Relaxed structures: Sb

Hydrostatic pressure was applied to Sb. The atoms and the lattice relaxed at each pressure.

Sb (R-3m), at 2 GPa, relaxed in PBE (VASP):
{"group": "R-3m", "cell": {"a": 4.335, "c": 11.114}, "sites": [["Sb", "6c", 0, 0, 0.2639]]}

Sb (R-3m), at 4 GPa, relaxed in PBE (VASP):
{"group": "R-3m", "cell": {"a": 4.297, "c": 10.859}, "sites": [["Sb", "6c", 0, 0, 0.2617]]}

Sb (R-3m), at 8 GPa, relaxed in PBE (VASP):
{"group": "R-3m", "cell": {"a": 4.231, "c": 10.535}, "sites": [["Sb", "6c", 0, 0, 0.2581]]}
